Magnetic moments of Zr2CoAsP (P63/mmc)

The starting structure is that of Zr2NiAs2 (P63/mmc), with Ni replaced by Co, and the As on one of its sites replaced by P.

VASP relaxed the atoms and the lattice in PBE, with PBE PAW potentials (P, Co, As, Zr_sv), a 520 eV cutoff, Gaussian smearing of 0.1 eV and 8×8×2 k-points along the computed cell's own vectors. The spins are collinear and spin–orbit coupling is left out, so no moment has an orbital part. An atom's moment is the part within a sphere round it, so the atoms' moments needn't add up to the cell's. In a test, a search of spin orders like the one below ended with antiparallel spins for three in four known antiferromagnets, and with parallel ones for seven in eight ferromagnets.

Computing times, on virtual CPUs of a shared Intel Xeon server
Method | k-points | Work | Runs | Total CPU time
PBE (VASP) | 8×8×2 | 1 cell of 10 atoms, relaxed | 8 | 2.6 h
A total includes any relaxation, mostly from another method's geometry, and further runs for band edges, spin states, other properties or references, whose cells and meshes can differ.

A machine-learned potential finds that the relaxed structure, once disturbed, distorts and gains about 77 meV per atom or more. The PBE formation energy is against the pure elements, each relaxed by the same method, and has no fitted corrections. In a test on known compounds, such values lay typically 0.05 eV per atom from measured enthalpies, and over 0.18 in one case of ten. It doesn't show whether the crystal is stable against other compounds.

The crystal is hexagonal, P63/mmc (No. 194), with a = 3.959 Å, c = 12.358 Å. These and the sites are of the conventional cell, and the computed one has 10 atoms.

Element | Site | Position | Spin moment in PBE (μB)
P | 2a | 0, 0, 0 | 0.02
Co | 2b | 0, 0, 1/4 | 0.48
As | 2c | 1/3, 2/3, 1/4 | 0.00
Zr | 4f | 2/3, 1/3, 0.1086 | 0.00

Property | Method and value
Net spin moment of the 10-atom cell | PBE gives 1.00 μB
Formation energy | PBE gives −1.051 eV/atom
Volume | PBE gives 16.78 Å³ per atom

In PBE the state given has parallel spins, and no gap or one of under 0.1 eV. Its spins started with sizes of 2.5 μB on Co. The crystal was first relaxed from a start with parallel spins, and two other patterns of signs were then tried at that geometry. The first state is the one given. The nearest other had antiparallel spins that cancel, and lay 6 meV per atom of Co above it. So small a difference leaves the true order open. The relaxation kept the symmetry of the atoms and their starting spins. Any distortions of under 0.02 Å were then averaged out.